Relaxed structures: Mg2Al5

A uniaxial stress strained Mg2Al5 along [110]. Positive strain is tensile. Indices refer to the conventional cell of the ordered crystal (I4/mmm). On the cubic axes of the simpler crystal in which Al and Mg aren't told apart, [110] is of the type <100>. The atoms and the rest of the lattice relaxed, so that the only stress is the imposed one.

Mg2Al5 (I4/mmm), -2.4% uniaxial strain along [110], relaxed in PBEsol (VASP):
{"group": "Fmmm", "cell": {"a": 4.039, "b": 4.167, "c": 29.107}, "sites": [["Al", "4b", 0, 0, 0.5], ["Al", "8i", 0, 0, 0.2168], ["Al", "8i", 0, 0, 0.3506], ["Mg", "8i", 0, 0, 0.074]]}

Mg2Al5 (I4/mmm), -1.2% uniaxial strain along [110], relaxed in PBEsol (VASP):
{"group": "Fmmm", "cell": {"a": 4.089, "b": 4.159, "c": 29.017}, "sites": [["Al", "4a", 0, 0, 0], ["Al", "8i", 0, 0, 0.1494], ["Al", "8i", 0, 0, 0.2832], ["Mg", "8i", 0, 0, 0.426]]}

Mg2Al5 (I4/mmm), +1.2% uniaxial strain along [110], relaxed in PBEsol (VASP):
{"group": "Fmmm", "cell": {"a": 4.115, "b": 4.188, "c": 28.912}, "sites": [["Al", "4b", 0, 0, 0.5], ["Al", "8i", 0, 0, 0.2167], ["Al", "8i", 0, 0, 0.3508], ["Mg", "8i", 0, 0, 0.0738]]}

Mg2Al5 (I4/mmm), +2.4% uniaxial strain along [110], relaxed in PBEsol (VASP):
{"group": "Fmmm", "cell": {"a": 4.105, "b": 4.238, "c": 28.849}, "sites": [["Al", "4b", 0, 0, 0.5], ["Al", "8i", 0, 0, 0.2167], ["Al", "8i", 0, 0, 0.3508], ["Mg", "8i", 0, 0, 0.0738]]}

Mg2Al5 (I4/mmm), +2.4% uniaxial strain along [110], other dimensions held, relaxed in PBEsol (VASP):
{"group": "Fmmm", "cell": {"a": 4.138, "b": 4.238, "c": 28.942}, "sites": [["Al", "4b", 0, 0, 0.5], ["Al", "8i", 0, 0, 0.2168], ["Al", "8i", 0, 0, 0.3508], ["Mg", "8i", 0, 0, 0.0738]]}
